Relaxed structures: Ta4PTe15I4

A second P atom was put on Te sites at different distances from the first, in P-doped TaTe4I. All runs used one cell of 24 atoms, in which the atoms and the lattice relaxed.

Ta4PTe15I4 (P1), relaxed in r2SCAN+D3(BJ):
24
Lattice="-3.4125 4.6903 7.0706 -5.097 -8.2608 -0.5602 5.0715 -3.8198 6.6487" pbc="T T T"
Te -0.829 -0.31 1.577
Te -2.49 -7.979 2.01
Te -0.857 -3.888 2.202
Ta -2.554 -1.845 3.241
Ta 0.845 -1.856 3.294
Te -4.318 -4.004 3.892
Te -0.853 0.196 4.333
Te -0.875 -3.413 4.973
Te -4.278 -1.592 5.468
Te 2.499 -1.667 5.608
I -2.55 -6.849 5.652
I -4.213 1.456 6.138
I 0.784 -8.909 6.961
I -0.902 -0.507 7.503
Te -5.931 -5.679 7.565
P 0.83 -5.765 8.046
Te -2.562 -3.979 8.188
Te -2.612 -7.57 8.783
Te 0.878 -3.459 9
Ta -0.895 -5.551 9.847
Ta -4.278 -5.516 9.879
Te -2.556 -3.507 11.001
Te -0.942 0.61 11.194
Te -2.597 -7.099 11.555

Ta4PTe15I4 (P1), relaxed in rVV10:
24
Lattice="-3.4453 4.6928 7.203 -5.1546 -8.2157 -0.6076 5.1407 -3.7751 6.7521" pbc="T T T"
Te -0.837 -0.262 1.596
Te -2.508 -7.852 2.054
Te -0.855 -3.896 2.215
Ta -2.579 -1.835 3.287
Ta 0.859 -1.827 3.344
Te -4.37 -4.044 3.883
Te -0.867 0.244 4.416
Te -0.872 -3.421 5.052
Te -4.327 -1.61 5.552
I -2.581 -6.76 5.725
Te 2.527 -1.677 5.707
I -4.251 1.495 6.249
I 0.802 -8.828 7.049
I -0.904 -0.495 7.626
Te -5.983 -5.571 7.661
P 0.859 -5.678 8.15
Te -2.578 -3.889 8.294
Te -2.631 -7.529 8.893
Te 0.914 -3.34 9.175
Ta -0.886 -5.48 9.982
Ta -4.318 -5.447 10.022
Te -2.568 -3.402 11.163
Te -0.946 0.58 11.347
Te -2.611 -7.05 11.727

Ta2PTe7I2 (P1), close pair, relaxed in r2SCAN+D3(BJ):
24
Lattice="-3.3424 4.4108 7.3456 -5.2503 -8.0935 -0.498 4.9449 -3.638 6.9204" pbc="T T T"
Te -0.974 -0.221 1.831
Te -2.732 -7.66 2.281
Te -0.746 -3.883 2.611
Te -4.265 -4.051 3.352
Ta -2.578 -1.838 3.467
Ta 0.796 -1.687 3.558
Te -0.997 0.302 4.562
Te -2.789 -9.489 5.34
Te -0.886 -3.236 5.3
Te -4.331 -1.613 5.672
I -2.848 -6.417 5.886
I -4.325 1.11 6.411
I 0.589 -8.962 7.001
I -0.892 -0.645 7.784
Te -6.114 -5.602 8.098
P 0.683 -5.903 8.343
Te -2.695 -3.941 8.628
P 0.675 -3.957 9.288
Te -2.848 -7.555 9.364
Ta -1.071 -5.486 10.292
Ta -4.444 -5.421 10.407
Te -2.667 -3.381 11.37
Te -0.869 0.554 11.778
Te -2.696 -6.959 12.096

Ta2PTe7I2 (P1), close pair, relaxed in rVV10:
24
Lattice="-3.4059 4.4022 7.3702 -5.321 -7.9722 -0.5498 5.0675 -3.5756 6.9235" pbc="T T T"
Te -0.943 -0.127 1.78
Te -2.745 -7.469 2.275
Te -0.823 -3.819 2.347
Ta -2.594 -1.793 3.399
Ta 0.823 -1.698 3.472
Te -4.385 -4.039 3.72
Te -0.97 0.306 4.599
Te -0.862 -3.33 5.186
Te -4.408 -1.729 5.615
Te 2.502 -1.581 5.83
I -2.797 -6.45 5.986
I -4.287 1.256 6.529
I 0.654 -8.622 7.084
I -0.802 -0.65 7.829
Te -6.163 -5.416 7.979
P 0.72 -5.468 8.417
Te -2.75 -3.723 8.589
Te -2.82 -7.4 9.186
P 0.717 -3.612 9.486
Ta -1.104 -5.316 10.225
Ta -4.497 -5.317 10.34
Te -2.726 -3.264 11.467
Te -0.9 0.43 11.572
Te -2.753 -6.915 12.014

Ta2PTe7I2 (P1), far pair, relaxed in r2SCAN+D3(BJ):
24
Lattice="-3.4186 4.6408 7.1143 -5.1616 -8.1369 -0.6221 5.0924 -3.6912 6.629" pbc="T T T"
Te -2.554 -7.795 1.843
P -0.764 -0.494 1.805
Te -0.764 -3.888 2.353
Ta -2.452 -1.743 3.175
Ta 0.845 -1.714 3.306
Te -4.28 -3.929 3.623
Te -0.869 0.443 4.091
Te -0.856 -3.146 5.047
Te -4.27 -1.446 5.367
I -2.665 -6.47 5.546
Te 2.491 -1.431 5.631
I -4.237 1.366 6.126
I 0.68 -8.853 6.805
Te -6.004 -5.609 7.563
I -0.893 -0.584 7.7
P 0.8 -6.007 8.091
Te -2.64 -3.904 8.112
Te 0.874 -3.522 8.68
Te -2.739 -7.487 8.969
Ta -1.01 -5.391 9.808
Ta -4.369 -5.331 9.894
Te -2.606 -3.265 10.85
Te -0.931 0.735 11.398
Te -2.641 -6.781 11.672

Ta2PTe7I2 (P1), far pair, relaxed in rVV10:
24
Lattice="-3.4523 4.7158 7.2176 -5.186 -8.1292 -0.7091 5.1692 -3.6538 6.6747" pbc="T T T"
Te -2.532 -7.696 1.837
P -0.764 -0.426 1.814
Te -0.766 -3.871 2.257
Ta -2.465 -1.724 3.178
Ta 0.869 -1.69 3.309
Te -4.327 -3.955 3.662
Te -0.867 0.477 4.175
Te -0.847 -3.2 5.049
Te -4.302 -1.478 5.415
I -2.651 -6.472 5.589
Te 2.527 -1.491 5.692
I -4.26 1.46 6.204
I 0.699 -8.761 6.847
Te -6.011 -5.445 7.551
I -0.89 -0.47 7.735
P 0.854 -5.827 8.104
Te -2.619 -3.76 8.152
Te 0.935 -3.341 8.794
Te -2.72 -7.405 8.922
Ta -0.964 -5.309 9.854
Ta -4.358 -5.239 9.932
Te -2.583 -3.162 10.97
Te -0.945 0.748 11.445
Te -2.645 -6.768 11.711
